Relaxed structures: Fe

The amount of Zn in Fe was varied, by putting it in place of one Fe atom in cells of 32, 16 and 8 atoms. In each cell the atoms and the lattice relaxed.

Fe (Im-3m), spin-polarized, relaxed in TPSS (VASP):
{"group": "Im-3m", "cell": {"a": 2.803}, "sites": [["Fe", "2a", 0, 0, 0]]}

Zn substituting for Fe in Fe (Im-3m), 3.12% Zn, spin-polarized, relaxed in r2SCAN (VASP):
{"group": "Fm-3m", "cell": {"a": 11.456}, "sites": [["Fe", "4b", 0, 0, 0.5], ["Fe", "8c", 0.25, 0.25, 0.25], ["Fe", "24d", 0, 0.25, 0.25], ["Fe", "24e", 0, 0, 0.2502], ["Fe", "32f", 0.1248, 0.1248, 0.3752], ["Fe", "32f", 0.1266, 0.1266, 0.1266], ["Zn", "4a", 0, 0, 0]]}

Zn substituting for Fe in Fe (Im-3m), 3.12% Zn, spin-polarized, relaxed in PBEsol (VASP):
{"group": "Fm-3m", "cell": {"a": 11.162}, "sites": [["Fe", "4b", 0, 0, 0.5], ["Fe", "8c", 0.25, 0.25, 0.25], ["Fe", "24d", 0, 0.25, 0.25], ["Fe", "24e", 0, 0, 0.2482], ["Fe", "32f", 0.1247, 0.1247, 0.3753], ["Fe", "32f", 0.1272, 0.1272, 0.1272], ["Zn", "4a", 0, 0, 0]]}

Zn substituting for Fe in Fe (Im-3m), 6.25% Zn, spin-polarized, relaxed in r2SCAN (VASP):
{"group": "Pm-3m", "cell": {"a": 5.736}, "sites": [["Fe", "1b", 0.5, 0.5, 0.5], ["Fe", "3c", 0, 0.5, 0.5], ["Fe", "3d", 0, 0, 0.5], ["Fe", "8g", 0.252, 0.252, 0.252], ["Zn", "1a", 0, 0, 0]]}

Zn substituting for Fe in Fe (Im-3m), 6.25% Zn, spin-polarized, relaxed in PBEsol (VASP):
{"group": "Pm-3m", "cell": {"a": 5.598}, "sites": [["Fe", "1b", 0.5, 0.5, 0.5], ["Fe", "3c", 0, 0.5, 0.5], ["Fe", "3d", 0, 0, 0.5], ["Fe", "8g", 0.253, 0.253, 0.253], ["Zn", "1a", 0, 0, 0]]}

Zn substituting for Fe in Fe (Im-3m), 12.5% Zn, spin-polarized, relaxed in r2SCAN (VASP):
{"group": "Im-3m", "cell": {"a": 5.741}, "sites": [["Fe", "6b", 0, 0, 0.5], ["Fe", "8c", 0.25, 0.25, 0.25], ["Zn", "2a", 0, 0, 0]]}

Zn substituting for Fe in Fe (Im-3m), 12.5% Zn, spin-polarized, relaxed in PBEsol (VASP):
{"group": "Im-3m", "cell": {"a": 5.64}, "sites": [["Fe", "6b", 0, 0, 0.5], ["Fe", "8c", 0.25, 0.25, 0.25], ["Zn", "2a", 0, 0, 0]]}

Zn substituting for Fe in Fe (Im-3m), 12.5% Zn, spin-polarized, relaxed in TPSS (VASP):
{"group": "Im-3m", "cell": {"a": 5.67}, "sites": [["Fe", "6b", 0, 0, 0.5], ["Fe", "8c", 0.25, 0.25, 0.25], ["Zn", "2a", 0, 0, 0]]}

Zn substituting for Fe in Fe (Im-3m), 12.5% Zn, spin-polarized, relaxed in LDA (CP2K):
{"group": "Im-3m", "cell": {"a": 5.593}, "sites": [["Fe", "6b", 0, 0, 0.5], ["Fe", "8c", 0.25, 0.25, 0.25], ["Zn", "2a", 0, 0, 0]]}
